Crystal record: Ti2WCu6 (P6/mmm)

Ti2WCu6 was modelled from Ti2TaCu6 (P6/mmm) by replacing Ta by W.

Method
Structure relaxed by r2SCAN in our DFT code. Relaxed separately: PBEsol (our DFT code).

Computing times, on virtual CPUs of a shared AMD EPYC server
Method | k-points | One run
r2SCAN (our DFT code) | 5×5×12 | 37 s on 1 CPU
PBEsol (our DFT code) | 5×5×12 | 36 s on 1 CPU
mBEEF (VASP) | 5×5×12 | not given
MS2 (GPAW) | 5×5×12 | not given
HSE06 (our DFT code) | 5×5×11 | 53 s on 6 CPUs
One run is the wall time to compute the 9-atom cell from scratch, at fixed geometry with those k-points, plus any analysis of its bands, orbitals and charges, which differs between methods.

The resistivity is only the part that phonons cause in a perfect, ordered crystal, by the Boltzmann equation with harmonic phonons and no thermal expansion. In tests, half of 74 compounds measured 1.1 to 2 times r2SCAN's value, or 1.2 to 2.1 times PBEsol's, in part from their defects. A quarter measured more, carbides often several times as much, and a few about a third less than was computed. Spin-orbit coupling is left out, and can matter with W: in tests with Ta, W, Re, Ir and Pt, leaving it out put the resistivity 4 to 36% low. The mean over directions is the inverse of the mean conductivity, and is near a polycrystal's value.

Properties
Formation energy (eV/atom): r2SCAN gives 0.012, PBEsol gives −0.017
Volume per atom (Å³): r2SCAN gives 12.88, PBEsol gives 12.69
Resistivity from phonons at 300 K (mean over directions), in μΩ cm: r2SCAN gives 18.7, PBEsol gives 16.7
Bulk modulus (GPa): PBEsol gives 180

It has no band gap in r2SCAN, and the states at the Fermi level are mainly Ti d and W d. It has none in HSE06 either. The force field EAM disagrees on the bulk modulus, giving 125 GPa.

Stability
At 0 K, r2SCAN finds no imaginary vibration in a supercell of 180 atoms.

Structure
data_Ti2WCu6
_symmetry_space_group_name_H-M 'P6/mmm'
_symmetry_Int_Tables_number 191
_cell_length_a 7.282
_cell_length_b 7.282
_cell_length_c 2.524
_cell_angle_alpha 90
_cell_angle_beta 90
_cell_angle_gamma 120
loop_
_atom_site_label
_atom_site_fract_x
_atom_site_fract_y
_atom_site_fract_z
Ti1 0.3333 0.6667 0
Cu1 0 0.3326 0.5
W1 0 0 0